Computed properties of SnSiS4 (P2/m)

This crystal was built from SnGeSe4 (P2/m; itself made from SnSe2 by substitution) by replacing Se by S, then replacing Ge by Si.

How was it computed?
Structure relaxed by PBE+D3(BJ) in the program VASP. Also run on that structure: the hybrid PBE0@PBE (GPAW). Relaxed separately: the machine-learned potential PET-OMAD-S+D3(BJ).

Computing times, on virtual CPUs of a shared server
Method | k-points | One run
PBE+D3(BJ) (VASP) | 7×11×6 | not given
r2SCAN+D3(BJ) (VASP) | 7×11×6 | not given
PBE0@PBE (GPAW) | 4×6×4 | 5.9 min on 2 CPUs
PET-OMAD-S+D3(BJ) | n/a | under 1 s on 1 CPU
One run is the wall time to compute the 6-atom cell from scratch, at fixed geometry with those k-points, plus any analysis of its bands, orbitals and charges, which differs between methods.

The formation energy's elemental references include the S8 molecule. In PBE+D3(BJ), the conduction edge lies off the points of symmetry and was only roughly located, which at times puts the electron mass 10% or more off.

Where are the atoms?
Monoclinic, P2/m (No. 10), with a = 5.788 Å, b = 3.455 Å, c = 6.053 Å, β = 90.5°
Si 1b (0, 1/2, 0)
S 2m (0.765, 0, 0.143), 2n (0.248, 1/2, 0.306)
Sn 1c (0, 0, 1/2)

Si has 6 S at 2.33 to 2.37 Å; Sn has 6 S at 2.54 Å.

What does the calculation predict?
Property | Method and value
Band gap (eV) | PBE+D3(BJ) gives 0.59, PBE0@PBE gives 2.00
Formation energy (eV/atom) | PBE+D3(BJ) gives −0.561, PET-OMAD-S+D3(BJ) gives −0.649
Volume per atom (Å³) | PBE+D3(BJ) gives 20.18, PET-OMAD-S+D3(BJ) gives 18.98
Bulk modulus (GPa) | PET-OMAD-S+D3(BJ) gives 48
Harmonic-mean electron mass (m_e) | PBE+D3(BJ) gives 0.297
Harmonic-mean hole mass (m_e) | PBE+D3(BJ) gives 0.63

In PBE+D3(BJ) the gap is indirect; the valence edge is mainly S p; the conduction edge is mainly Sn s and S p.

What is known of its stability?
At 0 K, PET-OMAD-S+D3(BJ) finds no imaginary vibration in a supercell of 12 atoms.